Crystal record: Y4Ag4TeSe7 (P3m1)

This crystal was built from YAgSe2 (P-3m1) by replacing 12.5% of the Se by Te in an ordered pattern.

Method
We optimised the atoms and lattice with plane-wave HSE06 in VASP, keeping the symmetry. For comparison we relaxed it with r2SCAN (VASP) and the machine-learned potential MACE-MPA-0.

Computing times, on virtual CPUs of a shared AMD EPYC server
Method | k-points | One run
HSE06 (VASP) | 2×2×2 | 9.3 min on 16 CPUs
r2SCAN (VASP) | 4×4×4 | 3.4 min on 6 CPUs
MACE-MPA-0 | n/a | under 1 s on 1 CPU
One run is the wall time to compute the 16-atom cell from scratch, at fixed geometry with those k-points, plus any analysis of its bands, orbitals and charges, which differs between methods. Semilocal runs correct the energies, forces and stresses of HSE06 (VASP) for a coarse k-mesh, and a single run's time leaves them out.

A machine-learned potential finds that this structure, once disturbed, distorts and gains at least 12 meV per atom. Spin-orbit coupling is left out of the properties listed below, though the crystal holds Te. The HSE06 k-mesh is coarse, which can put its gap about 0.1 eV off.

Properties
Property | Method and value
Band gap (eV) | HSE06 gives 1.76, r2SCAN gives 1.29
Formation energy (eV/atom) | HSE06 gives −1.381, r2SCAN gives −1.372, MACE-MPA-0 gives −1.168
Volume per atom (Å³) | HSE06 gives 24.81, r2SCAN gives 24.74, MACE-MPA-0 gives 25.08
Bulk modulus (GPa) | MACE-MPA-0 gives 58

In HSE06 the gap is direct in this ordered cell; the valence edge is mainly Se p and Te p; the conduction edge is mainly Y d. PBEsol in the program VASP disagrees on the band gap, giving 0.63 eV.

Stability
At 0 K, MACE-MPA-0 finds no imaginary vibration in a supercell of 32 atoms.

Structure
The crystal is trigonal, P3m1 (No. 156), with a = 8.211 Å, c = 6.798 Å. Its sites are Te 1a (0, 0, 0.225); Se 3d (0.5004, 0.0007, 0.264), 3d (0.1672, 0.3345, 0.738), 1c (2/3, 1/3, 0.749); Y 3d (0.3374, 0.1687, 0.505), 1b (1/3, 2/3, 0.500); Ag 3d (0.3475, 0.1738, 0.002), 1b (1/3, 2/3, 0.000).